Relaxed structures: Nd2Fe2O3Se2

Films of Nd2Fe2O3Se2 with (100) faces were cut to different thicknesses. Each has the bulk's composition, and bare surfaces. The in-plane lattice was held at the bulk's, and all atoms relaxed.

Nd2Fe2O3Se2 (I4/mmm), spin-polarized, relaxed in PBEsol:
{"group": "I4/mmm", "cell": {"a": 3.935, "c": 18.003}, "sites": [["Fe", "4c", 0, 0.5, 0], ["Nd", "4e", 0, 0, 0.1851], ["O", "2a", 0, 0, 0], ["O", "4d", 0, 0.5, 0.25], ["Se", "4e", 0, 0, 0.4026]]}

The (100) surface of Nd2Fe2O3Se2 (I4/mmm), 3.9 Å film, spin-polarized, relaxed in PBEsol:
18
Lattice="18.0039 0 0 0 3.9346 0 0 0 14.9672" pbc="T T F"
Se 1.689 1.967 5.441
Se 16.315 1.967 5.441
Fe 0 0 5.668
O 5.206 0 6.8
O 12.798 0 6.8
Fe 0 1.967 7.274
O 9.002 1.967 7.291
Nd 3.061 0 7.359
Nd 14.943 0 7.359
Nd 5.941 1.967 7.608
Nd 12.063 1.967 7.608
O 0 0 7.676
Fe 9.002 0 7.693
O 3.796 1.967 8.167
O 14.208 1.967 8.167
Fe 9.002 1.967 9.299
Se 7.313 0 9.526
Se 10.691 0 9.526

The (100) surface of Nd2Fe2O3Se2 (I4/mmm), 3.9 Å film, spin-polarized, relaxed in r2SCAN:
18
Lattice="18.6564 0 0 0 4.0077 0 0 0 14.9672" pbc="T T F"
Se 1.768 2.004 5.428
Se 16.888 2.004 5.428
Fe 0 0 5.633
O 5.4 0 6.827
O 13.256 0 6.827
Fe 0 2.004 7.22
Nd 3.231 0 7.292
Nd 15.425 0 7.292
O 9.328 2.004 7.337
O 0 0 7.63
Fe 9.328 0 7.747
Nd 6.097 2.004 7.675
Nd 12.559 2.004 7.675
O 3.928 2.004 8.14
O 14.729 2.004 8.14
Fe 9.328 2.004 9.335
Se 7.56 0 9.539
Se 11.097 0 9.539
